Relaxed structures from a DFT study of interstitial C in SrTiO3 (Pm-3m)

They can include metastable forms and reference structures, such as a clean host or a free molecule. Learned potentials proposed many of the starting structures, and made any amorphous part.

A periodic cell (CO36Sr12Ti12, charge +2), relaxed in r2SCAN:
61
Lattice="3.9067 7.8133 3.9067 3.9067 3.9067 -7.8133 -3.9067 7.8133 -3.9067" pbc="T T T"
O -0.015 9.841 -9.673
Ti 1.988 9.804 -9.649
O 1.954 11.749 -9.626
Sr 0.048 7.837 -7.829
O 2.027 9.693 -7.819
Sr 0.005 11.768 -7.829
O 1.864 13.737 -7.823
Sr 3.876 15.623 -7.825
Sr 3.91 7.805 -7.746
O 3.899 13.623 -5.987
Ti 1.977 13.688 -5.962
O 3.865 5.819 -5.923
O -0.037 9.658 -5.88
O 1.874 11.716 -5.943
O 1.997 15.623 -5.875
Ti 1.929 5.913 -5.796
O 2.011 7.835 -5.825
O 5.773 7.826 -5.822
Ti 2.008 9.814 -5.819
O 3.902 9.84 -5.814
Ti -1.94 9.87 -5.844
O -0.08 5.96 -5.75
C -1.764 7.273 -4.417
Sr -0.025 11.661 -3.968
Sr 3.974 11.675 -3.954
O 2.087 13.66 -3.959
Sr 0.046 3.913 -3.874
O 2.038 5.899 -3.894
Sr 3.983 7.832 -3.917
O 5.943 9.794 -3.911
O -1.932 9.885 -3.895
O 1.97 9.882 -3.897
O 5.731 13.719 -3.911
Sr 0.424 7.948 -3.79
Sr 7.506 11.848 -3.79
O 1.875 17.444 -3.848
O -0.02 13.502 -2.207
Ti 1.948 13.465 -2.192
O -0.034 5.861 -2.108
O 1.999 3.904 -2.019
Ti -1.929 9.742 -2.002
O 3.925 9.722 -2.003
O -0.019 2.027 -1.859
Ti 1.993 5.876 -1.911
O 1.986 7.817 -1.884
Ti 2.028 9.746 -1.878
Ti 5.891 9.749 -1.92
O 0.023 9.81 -1.901
O 2.039 11.702 -1.853
O 5.758 11.728 -1.901
O 3.899 5.885 -1.848
O 1.664 15.492 -1.692
O 1.623 13.925 -0.136
O 1.8 5.832 -0.031
Sr 0.035 7.823 0.02
Sr 3.895 7.81 0.004
O 2.05 9.752 0.001
O 1.878 11.776 1.822
Ti 2.001 5.826 1.947
O 2.018 7.82 1.947
Ti 1.962 9.8 1.959

A periodic cell (CO36Sr12Ti12, charge +4), relaxed in r2SCAN:
61
Lattice="3.9067 7.8133 3.9067 3.9067 3.9067 -7.8133 -3.9067 7.8133 -3.9067" pbc="T T T"
Ti 1.959 9.808 -9.604
Ti 1.958 13.617 -9.631
O 1.978 11.729 -9.433
O 1.896 5.991 -7.82
Sr 0.033 7.804 -7.829
Sr 3.838 7.82 -7.761
O 1.916 9.574 -7.807
Sr 0.006 11.757 -7.829
O 1.937 13.887 -7.813
Sr 3.882 15.61 -7.778
Sr 3.958 11.706 -7.747
Ti -1.954 9.968 -6.014
O 1.987 11.722 -6.016
O 3.931 5.819 -5.949
O 3.909 9.738 -5.883
Ti 1.96 13.657 -5.872
O 3.888 13.728 -5.869
O 3.92 17.611 -5.943
O -0.053 5.894 -5.784
Ti 1.923 5.869 -5.83
O -0.032 9.784 -5.79
Ti 1.955 9.785 -5.794
O 5.824 11.727 -5.773
O 0.021 13.618 -5.835
O 1.974 7.814 -5.727
O 1.928 15.63 -5.673
C -1.962 7.817 -4.656
O -1.965 6.68 -4.057
O -1.96 8.961 -4.061
Sr 3.933 11.673 -3.969
O 1.994 2.112 -3.898
Sr 0.033 3.934 -3.92
O 2.013 5.761 -3.881
Sr 3.931 7.82 -3.905
O 5.82 9.625 -3.905
O 1.998 9.907 -3.89
Sr 0.015 11.697 -3.911
O 1.973 13.489 -3.899
Sr 0.413 7.819 -3.762
Sr 7.367 11.727 -3.816
Ti 1.948 13.47 -2.097
O 0.005 5.9 -2.018
O 2.065 7.815 -2.004
O -0.005 9.737 -2.037
Ti 5.836 9.716 -1.989
O 5.77 11.729 -2.016
O 1.942 15.631 -2.044
O 0.028 1.962 -1.927
Ti 1.99 5.883 -1.906
Ti 1.985 9.744 -1.875
O 3.901 9.79 -1.91
O 0.032 13.669 -1.914
O 1.93 3.912 -1.692
O 1.948 11.719 -1.683
O 1.972 5.996 0.006
Sr 3.847 7.816 0
O 1.933 9.636 0.006
O 1.967 3.849 1.698
O 1.969 11.788 1.714
Ti 1.946 5.804 1.91
Ti 1.95 9.805 1.947

A periodic cell (CO36Sr12Ti12), relaxed in r2SCAN:
61
Lattice="3.9067 7.8133 3.9067 3.9067 3.9067 -7.8133 -3.9067 7.8133 -3.9067" pbc="T T T"
O -0.004 9.783 -9.662
O 1.896 5.911 -7.778
O 2.035 9.683 -7.799
O 1.794 13.746 -7.828
Sr 3.924 15.638 -7.774
Sr 0.039 11.636 -7.719
O 3.905 13.73 -5.963
C 3.898 5.463 -5.892
Ti 1.842 5.915 -5.87
O 3.92 6.719 -5.949
O -1.822 7.815 -5.875
Ti 1.963 9.717 -5.858
Ti -1.943 9.751 -5.862
O -0.022 9.911 -5.889
O 2.056 11.708 -5.922
Ti 1.961 13.671 -5.865
O 1.614 7.851 -5.785
O 3.908 9.581 -5.772
O 5.753 11.706 -5.786
O 1.9 15.601 -5.799
O 0.019 13.593 -5.716
Sr 3.892 15.648 -3.95
O 2.181 5.823 -3.938
Sr -0.04 7.825 -3.872
O -1.945 9.724 -3.861
O 5.952 9.7 -3.901
O 1.891 9.826 -3.891
Sr 0.033 11.721 -3.944
Sr 3.907 11.695 -3.927
O 2.09 13.603 -3.893
Sr 3.926 7.905 -3.748
O 0.038 5.823 -2.121
O 0.022 13.859 -2.084
Ti -1.957 5.914 -1.985
Ti 1.978 5.862 -2.002
O 2.01 7.779 -2.004
Ti 1.95 9.776 -1.954
O 3.87 9.757 -2.005
Ti 5.862 9.823 -1.956
O 5.697 11.648 -1.991
O -1.593 11.769 -1.983
Ti 1.935 13.67 -1.972
O 1.895 3.895 -1.936
O -1.803 7.738 -1.86
Ti -1.862 9.817 -1.946
O 1.83 11.707 -1.891
O 0.032 9.623 -1.841
O 3.863 13.535 -1.797
Sr -0.005 4.013 -0.243
O 1.834 5.893 -0.008
Sr 0.022 7.798 0.012
Sr 3.91 7.825 -0.028
O 2.045 9.697 0.007
O 5.792 9.773 0.023
Sr 3.896 11.691 -0.016
O 1.807 13.712 0.002
Ti 1.95 5.807 1.92
Ti 1.949 9.757 1.93
O 1.995 11.692 1.907
O 3.901 9.677 2.026
Sr 3.858 7.712 3.774

A periodic cell (CO36Sr12Ti12, atomic moments summing to 1.4 μB), relaxed in r2SCAN:
61
Lattice="3.9067 7.8133 3.9067 3.9067 3.9067 -7.8133 -3.9067 7.8133 -3.9067" pbc="T T T"
O -0.005 9.781 -9.663
O 2.041 9.695 -7.802
Sr 0.021 11.676 -7.751
O 1.853 13.747 -7.816
Sr 3.927 15.633 -7.78
O 3.907 13.728 -5.97
C 3.902 5.437 -5.95
Ti 1.798 5.884 -5.867
O 3.925 6.714 -5.932
O -1.842 7.808 -5.882
Ti 1.949 9.718 -5.865
Ti -1.938 9.755 -5.852
O -0.01 9.887 -5.919
O 2.045 11.707 -5.914
Ti 1.968 13.674 -5.881
Ti 5.852 13.663 -5.859
O 1.646 7.829 -5.805
O 3.909 9.603 -5.768
O 5.765 11.701 -5.793
O 1.906 15.616 -5.79
O 0.017 13.603 -5.75
O 2.084 5.846 -3.918
Sr -0.023 7.813 -3.882
O -1.845 9.747 -3.881
O 5.953 9.696 -3.898
O 1.883 9.812 -3.89
Sr 0.031 11.729 -3.95
Sr 3.896 11.695 -3.935
O 2.088 13.606 -3.898
O 5.723 13.729 -3.886
Sr 3.885 15.659 -3.944
Sr 3.92 7.872 -3.773
O 0.021 5.84 -2.085
O 0.02 13.821 -2.087
Ti -1.955 5.908 -1.98
Ti 1.968 5.864 -2.001
O 2.015 7.792 -1.978
O 3.88 9.772 -2.019
O -1.621 11.748 -1.982
O 5.72 11.673 -1.99
Ti 1.91 13.669 -1.984
O 1.906 3.901 -1.935
O -1.819 7.767 -1.868
Ti -1.811 9.792 -1.949
Ti 1.979 9.775 -1.945
Ti 5.868 9.814 -1.949
O 1.837 11.704 -1.891
O -0.002 1.882 -1.844
O 0.04 9.63 -1.827
O 3.861 13.54 -1.796
Sr -0.006 3.997 -0.202
O 1.839 5.887 -0.003
Sr 0.028 7.787 0.016
Sr 3.909 7.821 -0.022
O 2.059 9.706 0.017
O 5.774 9.782 0.022
Sr 3.893 11.685 0.004
O 1.814 13.709 0.003
Ti 1.938 5.803 1.921
O 1.99 11.704 1.907
Sr 3.864 7.719 3.785

A periodic cell (CO36Sr12Ti12, charge -2), relaxed in r2SCAN:
61
Lattice="3.9067 7.8133 3.9067 3.9067 3.9067 -7.8133 -3.9067 7.8133 -3.9067" pbc="T T T"
Ti 1.91 13.641 -9.761
O 1.912 7.789 -9.701
O 0.008 9.857 -9.612
Sr 0.004 7.817 -7.817
O 2.106 9.802 -7.802
Sr 3.913 11.698 -7.789
O 1.82 13.624 -7.772
Sr 3.915 15.576 -7.787
Sr 0.01 11.678 -7.702
C 3.917 5.29 -5.963
O -0.004 9.813 -5.952
O 3.916 13.639 -6.003
O 3.923 6.68 -5.911
O 1.715 7.844 -5.907
Ti 1.971 13.643 -5.854
O 2.005 15.599 -5.869
Ti 2.02 5.829 -5.85
O -1.893 7.795 -5.776
Ti -1.923 9.745 -5.824
Ti 1.97 9.687 -5.841
O 1.986 11.699 -5.78
Ti 5.849 13.643 -5.826
O 3.916 9.653 -5.714
O 0.023 13.667 -5.656
O -0.027 5.785 -5.648
O 2.141 5.942 -3.865
Sr 0.033 7.786 -3.903
O 1.852 9.691 -3.883
O -1.805 9.836 -3.907
O 5.989 9.779 -3.884
Sr 0.024 11.693 -3.884
Sr 3.918 11.668 -3.894
O 5.694 13.62 -3.903
O 2.159 13.691 -3.88
Sr 3.948 7.847 -3.771
O 0.032 5.734 -2.118
O 0.029 13.749 -2.134
O 1.981 3.891 -2.005
Ti 1.953 5.837 -1.971
Ti -1.966 5.895 -1.968
O -1.69 7.725 -2.006
O 3.891 9.67 -2.028
O 1.935 11.688 -1.999
Ti 2.011 13.638 -1.959
O 1.94 7.776 -1.863
Ti 1.916 9.732 -1.919
Ti 5.852 9.798 -1.924
O 5.623 11.636 -1.858
O -1.683 11.752 -1.883
O 0.008 1.942 -1.815
O 0.041 9.704 -1.776
Sr -0.018 3.969 -0.167
Sr 0.005 15.494 -0.158
O 1.792 5.79 0.011
Sr 3.91 7.806 0.005
O 5.755 9.668 0.029
O 2.101 9.796 0.022
Sr 3.884 11.669 0.011
O 1.777 13.573 0.011
Ti 1.983 5.776 1.943
O 1.936 7.794 1.927

A periodic cell (CO36Sr12Ti12, charge -1, atomic moments summing to 0.7 μB), relaxed in r2SCAN:
61
Lattice="3.9067 7.8133 3.9067 3.9067 3.9067 -7.8133 -3.9067 7.8133 -3.9067" pbc="T T T"
O -0.004 9.79 -9.655
O 2.05 9.684 -7.804
O 1.833 13.755 -7.808
Sr 3.915 15.625 -7.793
Sr 0.026 11.675 -7.743
C 3.903 5.376 -5.95
O 3.906 13.735 -5.975
Ti 1.932 5.892 -5.871
O 3.915 6.708 -5.922
O -1.836 7.817 -5.886
Ti 1.96 9.709 -5.858
Ti -1.931 9.756 -5.853
O -0.013 9.906 -5.924
O 2.05 11.715 -5.922
Ti 1.964 13.671 -5.872
Ti 5.853 13.666 -5.862
O 1.637 7.857 -5.789
O 3.908 9.605 -5.757
O 5.763 11.713 -5.78
O 1.907 15.609 -5.781
O 0.015 13.602 -5.722
O 2.115 5.845 -3.908
Sr -0.026 7.811 -3.881
O 5.959 9.692 -3.9
O -1.864 9.753 -3.894
O 1.878 9.83 -3.893
Sr 0.029 11.718 -3.93
Sr 3.906 11.7 -3.916
O 2.097 13.598 -3.894
O 5.746 13.752 -3.896
Sr 3.898 15.648 -3.933
Sr 3.918 7.879 -3.768
O 0.029 5.814 -2.107
O 0.024 13.837 -2.099
Ti -1.962 5.91 -1.976
Ti 1.961 5.859 -1.996
O 1.996 7.788 -1.994
O 3.869 9.749 -2.022
Ti -1.94 9.792 -1.956
O 5.678 11.649 -1.992
O -1.623 11.769 -1.993
Ti 1.973 13.665 -1.972
O -0.002 1.878 -1.856
O 1.906 3.903 -1.934
O -1.775 7.74 -1.864
Ti 1.926 9.764 -1.941
Ti 5.851 9.818 -1.948
O 1.841 11.709 -1.884
O 0.026 9.646 -1.834
O 3.873 13.549 -1.802
Sr -0.001 3.992 -0.201
O 1.826 5.904 -0.004
Sr 0.016 7.801 0.015
Sr 3.91 7.823 -0.028
O 2.054 9.694 0.012
O 5.77 9.786 0.02
Sr 3.891 11.693 -0.02
O 1.811 13.715 0.002
Ti 1.959 5.8 1.921
O 1.991 11.7 1.896
Sr 3.87 7.71 3.774

A periodic cell (CO36Sr12Ti12, charge +1, atomic moments summing to 0.8 μB), relaxed in r2SCAN:
61
Lattice="3.9067 7.8133 3.9067 3.9067 3.9067 -7.8133 -3.9067 7.8133 -3.9067" pbc="T T T"
O -0.005 9.773 -9.671
O 1.877 5.902 -7.765
O 2.024 9.684 -7.798
O 1.815 13.739 -7.841
Sr 3.934 15.649 -7.757
Sr 0.036 11.628 -7.723
O 3.931 6.763 -5.951
O 3.905 13.724 -5.958
C 3.9 5.555 -5.878
Ti 1.712 5.891 -5.865
O -1.839 7.805 -5.881
Ti -1.948 9.747 -5.859
Ti 1.952 9.716 -5.863
O -0.014 9.886 -5.874
O 2.051 11.698 -5.922
Ti 1.964 13.669 -5.871
O 1.634 7.813 -5.792
O 3.909 9.579 -5.783
O 5.757 11.696 -5.791
O 1.905 15.609 -5.802
O 0.02 13.596 -5.747
O 2.162 5.804 -3.958
Sr 0.036 11.732 -3.97
Sr 3.877 15.661 -3.958
Sr -0.041 7.826 -3.885
O 5.941 9.696 -3.902
O 1.914 9.816 -3.888
Sr 3.895 11.693 -3.949
O 2.07 13.604 -3.896
O -1.934 9.712 -3.841
Sr 3.935 7.904 -3.736
O 0.027 5.853 -2.113
O 0.006 13.841 -2.074
Ti -1.955 5.914 -1.991
Ti 1.987 5.867 -2.006
O 2.031 7.782 -2.005
Ti 2.006 9.786 -1.953
O 3.893 9.788 -1.998
Ti 5.883 9.818 -1.952
O -1.594 11.741 -1.983
O 5.757 11.676 -2.003
Ti 1.874 13.671 -1.981
O 1.902 3.893 -1.931
O -1.856 7.77 -1.858
Ti -1.732 9.808 -1.937
O 1.818 11.702 -1.891
O 0.065 9.6 -1.84
O 3.83 13.518 -1.783
Sr -0.009 4.03 -0.259
O 1.849 5.881 -0.012
Sr 0.035 7.775 0.018
Sr 3.908 7.824 -0.025
O 2.049 9.699 0.013
O 5.797 9.78 0.026
Sr 3.896 11.675 0.01
O 1.801 13.72 0.005
Ti 1.926 5.809 1.918
Ti 1.945 9.755 1.934
O 1.991 11.697 1.909
O 3.902 9.684 2.038
Sr 3.847 7.723 3.789

A periodic cell (CO36Sr12Ti12, charge +3, atomic moments summing to 0.7 μB), relaxed in r2SCAN:
61
Lattice="3.9067 7.8133 3.9067 3.9067 3.9067 -7.8133 -3.9067 7.8133 -3.9067" pbc="T T T"
O -0.019 9.856 -9.667
Ti 1.993 9.783 -9.604
Sr 0.057 7.846 -7.833
O 2.032 9.742 -7.802
Sr 0.014 11.78 -7.841
O 1.869 13.68 -7.846
Sr 3.869 15.589 -7.825
Sr 3.912 7.816 -7.735
O 3.903 13.621 -6.002
Ti 1.986 13.68 -5.976
O 3.855 5.84 -5.925
O -0.038 9.67 -5.878
Ti -1.939 9.914 -5.859
O 1.875 11.714 -5.904
O 2.01 15.615 -5.907
Ti 1.932 5.932 -5.782
O 1.991 7.844 -5.832
O 5.813 7.823 -5.841
Ti 2 9.812 -5.8
O 3.916 9.822 -5.808
O -0.136 6.044 -5.666
C -1.857 7.184 -4.454
Sr -0.034 11.673 -3.961
Sr 3.976 11.653 -3.969
O 2.12 13.678 -3.977
Sr 0.053 3.907 -3.878
O 2.025 5.916 -3.887
Sr 3.989 7.822 -3.924
O -1.906 9.834 -3.912
O 1.957 9.841 -3.893
O 5.953 9.793 -3.912
O 5.697 13.71 -3.9
Sr 0.381 7.957 -3.776
Sr 7.464 11.871 -3.763
O 1.869 17.423 -3.843
Ti 1.955 13.427 -2.236
O 0.034 13.547 -2.163
O -0.035 5.856 -2.094
O 2.003 3.919 -2.02
O -1.934 7.828 -1.969
Ti -1.912 9.749 -2.008
O 3.926 9.693 -2.011
Ti 1.999 5.891 -1.913
O 3.904 5.891 -1.86
O 1.962 7.818 -1.897
Ti 2.04 9.735 -1.873
Ti 5.89 9.745 -1.919
O 0.026 9.809 -1.907
O 2.075 11.69 -1.895
O 5.727 11.738 -1.901
O -0.015 2.031 -1.842
O 1.679 15.535 -1.633
O 1.636 13.9 -0.083
O 1.838 5.835 -0.022
Sr 0.041 7.824 0.027
Sr 3.876 7.814 -0.017
O 2.059 9.767 0
O 1.871 11.782 1.835
O 2.018 7.819 1.947
Ti 1.992 5.839 1.954
Ti 1.963 9.797 1.963

A periodic cell (CO36Sr12Ti12), relaxed in r2SCAN:
61
Lattice="3.9067 7.8133 3.9067 3.9067 3.9067 -7.8133 -3.9067 7.8133 -3.9067" pbc="T T T"
Ti 1.964 9.744 -9.715
O 1.88 11.696 -9.736
O 1.996 9.662 -7.861
Sr 0.017 11.793 -7.918
O 2.059 5.925 -7.818
O 2.084 13.687 -7.822
Sr 3.89 19.479 -7.789
C 0.057 9.892 -6.071
O 4.001 9.637 -6.045
O 0.027 13.569 -5.98
O 2.054 3.911 -5.945
O -1.827 7.826 -5.92
O 2.048 11.692 -5.904
Ti 1.985 13.666 -5.891
O 1.878 15.615 -5.856
O 3.908 17.485 -5.91
Ti 2.005 5.883 -5.839
O 1.786 7.833 -5.795
Ti -2.021 9.753 -5.805
Ti 2.156 9.765 -5.816
O 5.762 11.715 -5.818
O 3.913 13.735 -5.777
O 3.873 5.994 -5.648
O -0.252 9.722 -4.868
Sr 3.924 15.565 -3.972
O 1.854 5.747 -3.901
O -1.868 5.888 -3.921
Sr 3.971 7.819 -3.857
O 5.781 9.726 -3.933
O 2.201 9.822 -3.93
Sr 3.962 11.743 -3.866
O 1.903 13.655 -3.917
Sr 0.06 7.599 -3.769
O -2.415 9.708 -3.824
Sr 0.077 11.912 -3.773
O -0.01 9.659 -2.136
O 2.043 7.792 -2.033
Ti -1.924 9.777 -2.014
Ti 1.979 9.764 -1.957
O -1.812 11.716 -2.006
O 3.913 13.566 -2.029
O 1.929 3.872 -1.859
Ti 1.999 5.83 -1.925
O 0.036 5.883 -1.882
O 3.889 9.848 -1.891
Ti 5.872 9.771 -1.899
O 1.856 11.716 -1.922
Ti 2.023 13.693 -1.925
O 0.027 13.783 -1.879
O 5.807 9.808 -0.064
Sr 0.009 3.909 -0.022
O 2.112 5.925 -0.019
Sr 0.026 7.81 -0.025
Sr 3.943 7.825 -0.022
O 1.822 9.695 -0.041
Sr 0.026 11.708 0.01
Sr 3.913 11.693 0.003
O 3.86 9.674 1.778
Ti 1.972 9.752 1.95
O 2.011 11.695 1.857
Ti 2.021 5.875 1.988

A periodic cell (CO36Sr12Ti12, charge -2), relaxed in r2SCAN:
61
Lattice="3.9067 7.8133 3.9067 3.9067 3.9067 -7.8133 -3.9067 7.8133 -3.9067" pbc="T T T"
Ti 1.958 13.718 -9.732
O 1.795 11.753 -9.624
Sr 3.924 3.951 -7.78
O 1.99 6.071 -7.774
Sr 0.009 7.842 -7.807
Sr 3.903 7.806 -7.793
O 1.967 9.669 -7.802
Sr -0.025 11.681 -7.842
Sr 3.808 11.818 -7.823
O 2.154 13.837 -7.829
Sr 3.923 15.68 -7.769
O 0.095 13.582 -6.284
O 2.081 3.939 -5.987
O 2.07 11.732 -5.94
Ti 1.889 13.693 -5.859
O 3.879 17.487 -5.878
Ti 1.922 5.88 -5.829
O 3.917 6.022 -5.79
Ti -1.951 9.815 -5.845
Ti 1.998 9.769 -5.847
O -0.002 9.886 -5.843
Ti 5.818 13.665 -5.8
O 3.91 13.821 -5.765
O 1.805 7.834 -5.719
O 3.858 9.634 -5.748
O 1.822 15.644 -5.686
O 5.763 11.795 -5.58
O 1.969 2.107 -3.89
Sr -0.019 3.951 -3.887
O 1.827 5.755 -3.945
O -1.929 6.024 -3.919
Sr -0.011 7.812 -3.913
Sr 3.909 7.828 -3.9
O -1.966 9.655 -3.91
O 1.99 9.891 -3.869
Sr 0.083 11.549 -3.872
Sr 3.879 11.733 -3.883
O 1.829 13.545 -3.907
O 5.747 9.631 -3.838
O -1.856 3.951 -2.075
O -0.06 6.028 -2.061
O 2.147 7.845 -2.081
O -1.773 11.717 -2.054
O 2.064 15.645 -2.096
Ti -1.898 5.882 -1.961
O 0.019 9.611 -2.029
Ti 5.863 9.789 -1.971
O 3.876 13.562 -2.032
Ti 1.901 13.7 -1.959
Ti 1.994 5.888 -1.918
Ti 1.963 9.749 -1.924
O 3.893 9.949 -1.854
O 1.845 3.917 -1.843
O 1.802 11.728 -1.805
O 0.007 13.859 -1.75
O 2.947 5.839 -0.215
O 1.889 9.637 0.037
C 1.61 6.058 0.051
Sr 3.959 7.988 0.054
Ti 1.96 5.881 1.957
O 3.907 9.699 1.96

A periodic cell (CO78Sr26Ti26, charge +2), relaxed in r2SCAN:
131
Lattice="11.72 3.9067 0 0 11.72 -3.9067 3.9067 0 11.72" pbc="T T T"
O 1.911 7.871 -2.097
O 3.875 9.797 -2.103
Ti 5.896 9.756 -1.964
O 7.834 13.684 -1.975
O 5.871 7.821 -1.947
O 7.808 9.768 -1.854
Ti 9.776 9.761 -1.941
O 5.921 11.735 -1.865
O 9.779 11.727 -1.943
Ti 9.795 13.675 -1.909
O 11.722 13.711 -1.884
Ti 1.98 9.825 -1.818
O 1.911 11.748 -1.806
O 5.902 2.045 0.022
O 1.934 2.058 0.029
Sr 3.929 3.931 0.037
Sr 7.796 3.923 0.023
O 1.882 5.914 -0.023
O 5.895 5.854 0.011
O 9.696 5.882 0.016
Sr 3.91 7.782 0.026
Sr 7.832 7.791 -0.004
Sr 11.703 7.839 0.026
O 2.055 9.694 -0.003
O 5.717 9.729 -0.013
O 9.836 9.773 0.004
Sr 7.832 11.731 0.002
Sr 11.703 11.723 0.034
Sr 3.921 11.761 0.017
O 9.702 13.677 0.013
Sr 11.436 4.043 0.123
O 7.792 9.738 1.84
Ti 1.969 1.947 1.941
O 3.894 5.845 1.902
O 11.696 5.873 1.948
Ti 5.846 9.755 1.866
O 5.885 11.71 1.898
O 11.711 13.647 1.863
O 3.921 1.967 1.993
Ti 5.927 2.011 2.023
O 1.93 3.931 1.957
O 5.881 3.927 1.991
O 9.724 3.923 1.973
Ti 1.928 5.842 1.952
Ti 5.852 5.869 1.976
O 7.791 5.903 2.019
Ti 9.75 5.896 1.991
O 1.964 7.818 1.98
O 5.816 7.818 1.98
O 9.763 7.831 1.976
Ti 1.943 9.762 2.02
Ti 9.746 9.785 1.952
O 11.7 9.792 2.018
O 9.723 11.727 1.969
Ti 9.777 13.69 1.971
O 3.894 9.8 2.05
Sr 3.825 7.714 3.846
O 1.926 2.032 3.927
O 5.912 2.001 3.944
Sr 3.887 3.889 3.913
Sr 7.839 3.909 3.929
Sr 11.701 3.952 3.944
O 5.791 5.843 3.934
O 1.991 5.851 3.913
O 9.778 5.876 3.926
Sr 7.864 7.762 3.87
Sr 11.727 7.81 3.905
O 5.962 9.82 3.857
O 9.655 9.782 3.917
Sr 3.85 11.731 3.897
Sr 7.865 11.744 3.912
Sr 11.712 11.709 3.922
O 9.814 13.676 3.919
O 13.546 13.706 3.896
Ti 5.831 9.529 5.621
O 3.876 9.574 5.64
O 13.629 3.905 5.814
O 7.794 5.786 5.826
Ti 13.675 5.865 5.843
O 11.688 9.68 5.788
Ti 9.766 9.764 5.85
O 3.908 1.907 5.856
Ti 5.868 1.902 5.909
O 7.805 1.996 5.941
O 5.795 3.874 5.944
O 9.799 3.912 5.876
Ti 5.852 5.755 5.876
O 3.888 5.913 5.92
Ti 9.76 5.868 5.889
O 11.705 5.912 5.903
O 5.921 7.762 5.897
O 9.667 7.822 5.872
O 13.714 7.818 5.913
O 7.737 9.825 5.948
Ti 13.659 9.755 5.863
O 9.842 11.731 5.88
O 13.552 11.713 5.861
Ti 9.816 13.707 5.864
Ti 13.692 13.665 5.875
O 11.717 13.762 5.904
O 5.591 11.573 6.12
C 6.082 11.169 7.29
O 5.562 10.008 7.673
Sr 3.878 3.905 7.824
Sr 7.84 3.924 7.821
Sr 11.723 3.929 7.821
O 5.895 5.848 7.817
O 13.696 5.832 7.824
O 9.709 5.879 7.822
Sr 3.851 7.785 7.817
Sr 7.857 7.805 7.821
Sr 11.729 7.811 7.808
O 9.855 9.782 7.826
O 13.593 9.795 7.825
Sr 11.782 11.742 7.83
O 13.748 13.672 7.809
O 5.821 1.793 7.879
Sr 8.281 11.855 7.932
O 5.919 3.916 9.729
O 9.668 3.918 9.746
O 3.903 5.835 9.71
O 11.705 5.81 9.733
Ti 5.863 5.951 9.747
O 7.789 1.843 9.781
O 3.905 1.996 9.822
Ti 5.883 2.089 9.813
O 13.747 3.9 9.79
O 7.794 5.927 9.823
Ti 9.768 5.864 9.787
Ti 13.681 5.869 9.755
O 13.64 7.813 9.757

A periodic cell (CO78Sr26Ti26, charge +4), relaxed in r2SCAN:
131
Lattice="11.72 3.9067 0 0 11.72 -3.9067 3.9067 0 11.72" pbc="T T T"
O 1.955 7.884 -2.277
O 11.736 13.689 -2.062
Ti 9.767 9.744 -1.956
O 3.874 9.803 -2.037
O 5.94 11.712 -1.966
O 5.844 7.815 -1.859
Ti 5.898 9.734 -1.945
O 7.815 9.716 -1.91
O 9.74 11.714 -1.887
Ti 9.738 13.632 -1.899
O 7.812 13.683 -1.866
Ti 1.945 9.827 -1.792
O 1.939 11.72 -1.611
O 5.936 2.003 0.016
Sr 7.762 3.907 0.021
Sr 3.979 3.955 0.019
O 5.887 5.776 0.018
O 9.71 5.903 0.006
O 1.94 6.111 -0.027
Sr 3.936 7.796 0.029
Sr 7.817 7.79 0.009
Sr 11.642 7.855 0.017
O 1.933 9.534 -0.005
O 9.769 9.706 0.008
O 5.824 9.857 0.012
Sr 3.935 11.706 0.044
Sr 7.821 11.694 -0.007
Sr 11.668 11.7 0.045
O 9.83 13.697 0.015
Sr 11.275 3.89 0.131
O 1.953 3.844 1.645
O 1.958 11.713 1.802
O 3.886 1.912 1.856
Ti 1.938 5.824 1.908
O 3.901 5.841 1.937
O 11.744 5.833 1.857
O 5.85 7.815 1.853
Ti 5.851 9.747 1.898
O 9.766 11.709 1.929
O 7.804 13.654 1.916
Ti 5.887 1.976 1.972
O 9.709 3.902 1.966
Ti 5.859 5.879 1.991
O 7.809 5.873 2.003
Ti 9.747 5.877 1.994
O 9.76 7.805 2.015
Ti 1.944 9.735 2.025
O 11.713 9.735 1.964
O 3.897 9.764 1.953
O 7.793 9.765 1.954
Ti 9.754 9.763 1.954
Ti 9.765 13.672 1.972
O 11.722 13.677 2.001
Ti 1.95 1.928 2.108
O 5.858 3.905 2.074
O 1.938 7.796 2.109
O 5.851 11.714 2.129
O 5.795 1.835 3.918
O 1.957 2.173 3.898
Sr 3.917 3.923 3.917
Sr 7.843 3.912 3.913
O 1.967 5.683 3.876
O 9.812 5.826 3.911
O 5.837 6.011 3.938
Sr 3.835 7.73 3.867
Sr 7.867 7.763 3.878
Sr 11.691 7.83 3.93
O 5.844 9.577 3.921
O 9.72 9.805 3.919
Sr 3.844 11.708 3.887
Sr 7.883 11.71 3.87
Sr 11.701 11.691 3.914
O 9.706 13.623 3.915
O 13.717 13.786 3.915
Sr 11.664 3.904 3.975
O 5.864 3.891 5.71
Ti 5.847 9.523 5.718
O 5.866 11.722 5.744
Ti 5.858 1.919 5.804
O 7.814 5.864 5.849
O 9.767 7.815 5.821
Ti 9.769 9.749 5.847
Ti 13.662 9.732 5.832
O 11.711 9.765 5.818
O 13.673 11.714 5.753
Ti 9.766 13.68 5.849
O 11.713 13.662 5.797
O 3.905 1.946 5.881
O 9.757 3.904 5.914
O 3.902 5.848 5.873
Ti 5.861 5.766 5.886
O 11.728 5.844 5.872
Ti 13.669 5.843 5.928
Ti 9.776 5.864 5.882
O 3.941 9.764 5.938
O 7.765 9.751 5.927
O 9.761 11.719 5.907
Ti 13.647 13.65 5.875
O 13.658 7.805 5.988
O 5.854 7.782 6.157
C 5.86 11.726 7.033
O 5.86 10.593 7.64
O 5.879 2.154 7.816
Sr 3.838 3.949 7.78
Sr 11.713 3.907 7.842
Sr 7.887 3.955 7.778
O 5.866 5.622 7.834
O 13.694 5.745 7.818
O 9.766 5.912 7.822
Sr 3.802 7.77 7.82
Sr 7.908 7.779 7.833
Sr 11.723 7.81 7.821
O 9.826 9.714 7.827
O 13.639 9.838 7.81
Sr 11.767 11.702 7.806
O 13.586 13.612 7.82
Sr 8.256 11.719 7.932
Ti 5.858 2.208 9.618
O 9.77 3.903 9.716
O 11.724 5.881 9.745
Ti 5.858 5.994 9.744
O 13.706 7.8 9.693
O 3.95 1.944 9.815
O 7.772 1.967 9.847
O 13.655 3.901 9.835
O 3.905 5.893 9.753
O 7.81 5.878 9.778
Ti 9.77 5.855 9.794
Ti 13.661 5.856 9.789
O 5.851 3.946 10.05
O 5.856 1.139 11.544
